Orthorhombic Ta3VW2N6 from first principles

The starting structure is that of TaN (P-6m2), with 1/3 of the Ta replaced by W and 1/6 of the Ta replaced by V in one ordered arrangement.

We optimised the atoms and lattice with plane-wave r2SCAN in VASP, keeping the symmetry. For comparison we relaxed it with the machine-learned potential PET-OMAD-S.

Computing times, on virtual CPUs of a shared AMD EPYC server
Method | k-points | One run
r2SCAN (VASP) | 12×4×7 | not given
r2SCAN (GPAW) | 12×4×7 | 13 min on 8 CPUs
LAK (VASP) | 12×4×7 | not given
PET-OMAD-S | n/a | under 1 s on 1 CPU
One run is the wall time to compute the 12-atom cell from scratch, at fixed geometry with those k-points, plus any analysis of its bands, orbitals and charges, which differs between methods.

The density of states is a broadened average over interpolated bands, and can be 20% or more from the value at the Fermi level itself.

The crystal is orthorhombic (Pmm2). Its primitive cell in extended XYZ format, in Å:
12
Lattice="2.9032 0 0 0 8.5071 0 0 0 4.9978" pbc="T T T"
N 1.452 0 4.165
N 1.452 2.854 4.167
N 1.452 5.654 4.167
N 0 0 1.664
N 0 2.844 1.665
N 0 5.663 1.665
V 0 4.254 4.985
Ta 0 1.454 4.995
Ta 0 7.053 4.995
Ta 1.452 4.254 2.513
W 1.452 1.425 2.501
W 1.452 7.082 2.501

At 0 K, PET-OMAD-S finds no imaginary vibration in a supercell of 48 atoms.

Property | r2SCAN | PET-OMAD-S
Formation energy (eV/atom) | −0.987 | −1.049
Volume per atom (Å³) | 10.29 | 10.14
Bulk modulus (GPa) | n/a | 335
Density of states within 0.4 eV of E_F (states/eV per atom) | 0.34 | n/a

It has no band gap in r2SCAN, and the states at the Fermi level are mainly V d, W d and Ta d.